Relaxed structures: GaSb

A uniaxial stress strained GaSb along [111]. Positive strain is tensile. The atoms and the rest of the lattice relaxed, so that the only stress is the imposed one.

GaSb (F-43m), +0.75% uniaxial strain along [111], relaxed in PBEsol (Quantum ESPRESSO):
{"group": "R3m", "cell": {"a": 4.31, "c": 10.661}, "sites": [["Ga", "3a", 0, 0, 0.0005], ["Sb", "3a", 0, 0, 0.2495]]}

GaSb (F-43m), +0.75% uniaxial strain along [111], relaxed in r2SCAN (VASP):
{"group": "R3m", "cell": {"a": 4.331, "c": 10.704}, "sites": [["Ga", "3a", 0, 0, 0.0004], ["Sb", "3a", 0, 0, 0.2496]]}

GaSb (F-43m), +1.5% uniaxial strain along [111], relaxed in PBEsol (Quantum ESPRESSO):
{"group": "R3m", "cell": {"a": 4.307, "c": 10.74}, "sites": [["Ga", "3a", 0, 0, 0.0009], ["Sb", "3a", 0, 0, 0.2491]]}

GaSb (F-43m), +1.5% uniaxial strain along [111], relaxed in r2SCAN (VASP):
{"group": "R3m", "cell": {"a": 4.325, "c": 10.784}, "sites": [["Ga", "3a", 0, 0, 0.0008], ["Sb", "3a", 0, 0, 0.2492]]}

GaSb (F-43m), +2.25% uniaxial strain along [111], relaxed in PBEsol (Quantum ESPRESSO):
{"group": "R3m", "cell": {"a": 4.3, "c": 10.82}, "sites": [["Ga", "3a", 0, 0, 0.0012], ["Sb", "3a", 0, 0, 0.2488]]}

GaSb (F-43m), +2.25% uniaxial strain along [111], relaxed in r2SCAN (VASP):
{"group": "R3m", "cell": {"a": 4.32, "c": 10.863}, "sites": [["Ga", "3a", 0, 0, 0.9989], ["Sb", "3a", 0, 0, 0.7511]]}

GaSb (F-43m), +2.25% uniaxial strain along [111], other dimensions held, relaxed in PBEsol (Quantum ESPRESSO):
{"group": "R3m", "cell": {"a": 4.32, "c": 10.82}, "sites": [["Ga", "3a", 0, 0, 0.999], ["Sb", "3a", 0, 0, 0.751]]}

GaSb (F-43m), +2.25% uniaxial strain along [111], other dimensions held, relaxed in r2SCAN (VASP):
{"group": "R3m", "cell": {"a": 4.337, "c": 10.863}, "sites": [["Ga", "3a", 0, 0, 0.0009], ["Sb", "3a", 0, 0, 0.2491]]}
